Relaxed structures: LiNiO2

The Li and Ni atoms of LiNiO2 were arranged in different patterns on the sites that they share. All patterns used one cell of 16 atoms with 8 of these sites, and the atoms and the lattice relaxed.

LiNiO2 (Imma), spin-polarized, relaxed in PBE (VASP):
{"group": "Imma", "cell": {"a": 5.68, "b": 8.245, "c": 5.672}, "sites": [["Li", "4b", 0, 0, 0.5], ["Li", "4d", 0.25, 0.25, 0.75], ["Ni", "4a", 0, 0, 0], ["Ni", "4c", 0.25, 0.25, 0.25], ["O", "4e", 0, 0.25, 0.0111], ["O", "4e", 0, 0.25, 0.4756], ["O", "8g", 0.25, 0.017, 0.25]]}
